La2BiAlO6 (P-6m2)

This crystal was built from La2ScAlO6 (P-6m2; itself made from YScO3 by substitution) by replacing Sc by Bi.

VASP relaxed the cell in r2SCAN, with PBE PAW potentials (O, Al, La, Bi_d), a 520 eV cutoff, Gaussian smearing of 0.02 eV. That geometry also served for the hybrid PBEsol0 (VASP). A copy was also relaxed with PBE (VASP).

Computing times, on virtual CPUs of a shared server
Method | k-points | One run
r2SCAN (VASP) | 8×8×2 | 6.5 min on 2 CPUs
PBE (VASP) | 8×8×2 | 1.8 min on 1 CPU
mBJ (VASP) | 8×8×2 | 10 min on 1 CPU
PBEsol0 (VASP) | 4×4×1 | 7.5 min on 1 CPU
One run is the wall time to compute the 10-atom cell from scratch, at fixed geometry with those k-points, plus any analysis of its bands, orbitals and charges, which differs between methods.

A machine-learned potential finds that this structure, once disturbed, distorts and gains at least 104 meV per atom. The PBEsol0 k-mesh misses a band edge, which was reached by a step of 0.52 eV along the r2SCAN bands. Spin-orbit coupling is left out of the properties listed below, though the crystal holds Bi.

The crystal is hexagonal (P-6m2). Its primitive cell in extended XYZ format, in Å:
10
Lattice="3.8778 0 0 -1.9389 3.3583 0 0 0 12.1153" pbc="T T T"
O 1.939 1.119 4.326
O 1.939 1.119 7.79
O 0 0 6.058
O 0 0 0
O 0 2.239 2.331
O 0 2.239 9.784
Al 1.939 1.119 6.058
Bi 0 2.239 0
La 0 0 3.352
La 0 0 8.763

Property | r2SCAN | PBEsol0 | PBE
Band gap (eV) | 2.58 | 3.86 | 2.36
Formation energy (eV/atom) | −2.926 | n/a | −2.698
Volume per atom (Å³) | 15.78 | n/a | 16.07
Harmonic-mean electron mass (m_e) | n/a | n/a | 0.588
Harmonic-mean hole mass (m_e) | 1.06 | n/a | 1.14

In r2SCAN the gap is indirect; the valence edge is mainly O p and Bi s; the conduction edge is mainly O p and Bi p.

At 0 K, the machine-learned potential MACE-MPA-0 finds it unstable, with imaginary vibration at the zone centre (down to 217i cm⁻¹).